Computed properties of V2WRh (P4/mmm)

This crystal was built from Ti2WRh (P4/mmm) by replacing Ti by V.

We optimised the atoms and lattice with plane-wave r2SCAN in our DFT code, keeping the symmetry. For comparison we relaxed it with PBEsol (our DFT code).

Computing times, on virtual CPUs of a shared Intel Xeon server
Method | k-points | One run
r2SCAN (our DFT code) | 11×11×6 | 34 s on 1 CPU
PBEsol (our DFT code) | 11×11×6 | 25 s on 1 CPU
rSCAN (VASP) | 11×11×6 | not given
OFR2 (VASP) | 11×11×6 | not given
HSE06 (our DFT code) | 9×9×5 | 54 s on 2 CPUs
One run is the wall time to compute the 4-atom cell from scratch, at fixed geometry with those k-points, plus any analysis of its bands, orbitals and charges, which differs between methods.

The plasma energy is the unscreened one, from the bands' slopes on the Fermi surface, which was sampled on a fine grid of its own, and not on the k-mesh. It is not the plasmon's energy, which is shifted by transitions between bands. Among metals that have been measured, Drude fits to optical data mostly come within 10% of such values for simple and noble metals. They are up to about 40% lower for transition metals and their compounds, and lower still for strongly correlated ones. The mean over directions is a root mean square. Spin-orbit coupling can matter with W: in tests on metals with 5d elements, it lowered the plasma energy by 5% typically and 17% at most. The resistivity is only the part that phonons cause in a perfect, ordered crystal, by the Boltzmann equation with harmonic phonons and no thermal expansion. In tests, half of 74 compounds measured 1.1 to 2 times r2SCAN's value, or 1.2 to 2.1 times PBEsol's, in part from their defects. A quarter measured more, carbides often several times as much, and a few about a third less than was computed. Spin-orbit coupling is left out, and can matter with W: in tests with Ta, W, Re, Ir and Pt, leaving it out put the resistivity 4 to 36% low. With a mean free path under about 3 nm a real metal's resistivity begins to saturate. That is left out, and may be why PBEsol puts titanium's and vanadium's about 25% high. Vanadium's is 60% high in r2SCAN, which makes its coupling too strong. The mean over directions is the inverse of the mean conductivity, and is near a polycrystal's value.

The crystal is tetragonal (P4/mmm). Its primitive cell in JSON:
{"lattice_angstrom": [[3.0414, 0.0, 0.0], [0.0, 3.0414, 0.0], [0.0, 0.0, 6.0605]], "species": ["V", "V", "Rh", "W"], "fractional": [[0.0, 0.0, 0.2438], [0.0, 0.0, 0.7562], [0.5, 0.5, 0.5], [0.5, 0.5, 0.0]]}

Formation energy (eV/atom): r2SCAN gives −0.222, PBEsol gives −0.199
Volume per atom (Å³): r2SCAN gives 14.02, PBEsol gives 13.79
Resistivity from phonons at 300 K (mean over directions), in μΩ cm: PBEsol gives 56.6
Drude plasma energy (mean over directions), in eV: r2SCAN gives 4.24, PBEsol gives 4.36

It has no band gap in r2SCAN, and the states at the Fermi level are mainly V d and Rh d. It has none in HSE06 either.

At 0 K, r2SCAN finds no imaginary vibration in a supercell of 128 atoms.